Monoclinic Pb2CdSeS2 from first principles

This crystal was modelled from Pb2CdS3 (Immm; itself made from PbS by substitution) by replacing 33.3% of the S by Se in an ordered pattern.

We optimised the atoms and lattice with plane-wave r2SCAN in our DFT code, keeping the symmetry. We then ran the hybrid HSE06 (VASP) on the result. For comparison we relaxed it with PBEsol (our DFT code).

Computing times, on virtual CPUs of a shared Intel Xeon server
Method | k-points | One run
r2SCAN (our DFT code) | 4×4×4 | 2.7 min on 1 CPU
PBEsol (our DFT code) | 4×4×4 | 68 s on 1 CPU
mBJ (VASP) | 4×4×4 | not given
HSE06 (VASP) | 2×2×2 | not given
HISS (our DFT code) | 2×2×2 | 2.1 min on 1 CPU
One run is the wall time to compute the 12-atom cell from scratch, at fixed geometry with those k-points, plus any analysis of its bands, orbitals and charges, which differs between methods.

Spin-orbit coupling is left out of the properties listed below, though the crystal holds Pb. The formation energy's elemental references include the S8 molecule.

Property | r2SCAN | HSE06 | PBEsol
Band gap (eV) | 0.82 | 1.08 | 0.32
Formation energy (eV/atom) | −0.676 | n/a | −0.527
Volume per atom (Å³) | 25.51 | n/a | 24.64
Bulk modulus (GPa) | n/a | n/a | 61
Harmonic-mean electron mass (m_e) | n/a | n/a | 0.179
Harmonic-mean hole mass (m_e) | 0.26 | n/a | 0.21

In r2SCAN the gap is indirect; the valence edge is mainly S p, Se p and Pb s; the conduction edge is mainly Cd s and Pb p.

At 0 K, r2SCAN finds it unstable, with imaginary vibration at the zone centre (down to 55i cm⁻¹).

The crystal is monoclinic (C2/c). Its primitive cell in extended XYZ format, in Å:
12
Lattice="2.9942 -2.0458 -6.2395 -2.9942 2.0458 -6.2395 5.9931 4.0983 0" pbc="T T T"
Se 5.992 2.051 -4.358
Se 0.001 2.047 -8.12
S 0.001 2.047 -4.403
S 5.992 2.051 -8.076
S 2.998 4.097 -6.28
S 2.995 0.002 -6.199
Cd 2.997 2.049 0
Cd 0 0 -6.239
Pb 2.921 2.066 -4.207
Pb 0.075 -0.017 -10.447
Pb 5.918 4.115 -2.032
Pb 3.072 2.032 -8.271